Relaxed structures: Pb3Se2Te

A uniaxial stress strained Pb3Se2Te along [010]. Positive strain is tensile. The atoms and the rest of the lattice relaxed, so that the only stress is the imposed one.

Pb3Se2Te (Immm), relaxed in PBE (VASP):
{"group": "Immm", "cell": {"a": 4.473, "b": 6.359, "c": 13.437}, "sites": [["Pb", "2a", 0, 0, 0], ["Pb", "4i", 0, 0, 0.3233], ["Se", "4j", 0, 0.5, 0.3362], ["Te", "2d", 0, 0.5, 0]]}

Pb3Se2Te (Immm), -0.8% uniaxial strain along [010], relaxed in PBE (VASP):
{"group": "Immm", "cell": {"a": 4.476, "b": 6.308, "c": 13.445}, "sites": [["Pb", "2a", 0, 0, 0], ["Pb", "4i", 0, 0, 0.3234], ["Se", "4j", 0, 0.5, 0.3362], ["Te", "2d", 0, 0.5, 0]]}

Pb3Se2Te (Immm), -1.6% uniaxial strain along [010], relaxed in PBE (VASP):
{"group": "Immm", "cell": {"a": 4.479, "b": 6.257, "c": 13.454}, "sites": [["Pb", "2a", 0, 0, 0], ["Pb", "4i", 0, 0, 0.3234], ["Se", "4j", 0, 0.5, 0.3363], ["Te", "2d", 0, 0.5, 0]]}

Pb3Se2Te (Immm), -2.4% uniaxial strain along [010], relaxed in PBE (VASP):
{"group": "Immm", "cell": {"a": 4.482, "b": 6.206, "c": 13.462}, "sites": [["Pb", "2a", 0, 0, 0], ["Pb", "4i", 0, 0, 0.3234], ["Se", "4j", 0, 0.5, 0.3363], ["Te", "2d", 0, 0.5, 0]]}

Pb3Se2Te (Immm), -2.4% uniaxial strain along [010], other dimensions held, relaxed in PBE (VASP):
{"group": "Immm", "cell": {"a": 4.473, "b": 6.206, "c": 13.437}, "sites": [["Pb", "2a", 0, 0, 0], ["Pb", "4i", 0, 0, 0.3234], ["Se", "4j", 0, 0.5, 0.3364], ["Te", "2d", 0, 0.5, 0]]}
